Sn5TaGe6 (P3m1)

Sn5TaGe6 was built from Sn5SiGe6 (P3m1; itself made from Ge by substitution) by replacing Si by Ta.

Structure relaxed by r2SCAN in the program VASP. Also run on that structure: the hybrid HSE06 (VASP). Relaxed separately: the machine-learned potential PET-OMat-S.

Computing times, on virtual CPUs of a shared AMD EPYC server
Method | k-points | One run
r2SCAN (VASP) | 8×8×2 | 2.4 min on 12 CPUs
mBEEF (VASP) | 8×8×2 | 4.4 min on 8 CPUs
HSE06 (VASP) | 8×8×2 | 88 min on 16 CPUs
PET-OMat-S | n/a | under 1 s on 1 CPU
One run is the wall time to compute the 12-atom cell from scratch, at fixed geometry with those k-points, plus any analysis of its bands, orbitals and charges, which differs between methods. HSE06 (VASP) takes its exact exchange from every second k-point along each axis.

HSE06 tends to make a metal's bands too wide and its moments too large, so a GGA is often nearer to measurement. The density of states is a broadened average over interpolated bands, and can be 20% or more from the value at the Fermi level itself.

The crystal is trigonal (P3m1). Its primitive cell in fractional coordinates:
a, b, c = 4.285, 4.285, 20.256 Å; α, β, γ = 90°, 90°, 120°
Ta 0.3333 0.6667 0.7041
Ge 0.3333 0.6667 0.0391
Ge 0.3333 0.6667 0.1607
Ge 0 0 0.3916
Ge 0 0 0.5121
Ge 0.6667 0.3333 0.6693
Ge 0 0 0.8596
Sn 0 0 0.9938
Sn 0.6667 0.3333 0.2058
Sn 0.6667 0.3333 0.3462
Sn 0.3333 0.6667 0.5627
Sn 0.6667 0.3333 0.805

Method | Formation energy (eV/atom) | Volume per atom (Å³) | Density of states within 0.4 eV of E_F (states/eV per atom)
r2SCAN | 0.222 | 26.84 | 0.35
HSE06 | n/a | n/a | 0.28
PET-OMat-S | 0.202 | 27.94 | n/a

It has no band gap in r2SCAN. It has none in HSE06 either.

At 0 K, PET-OMat-S finds almost no stiffness against one strain. In r2SCAN it is unstable against its elements.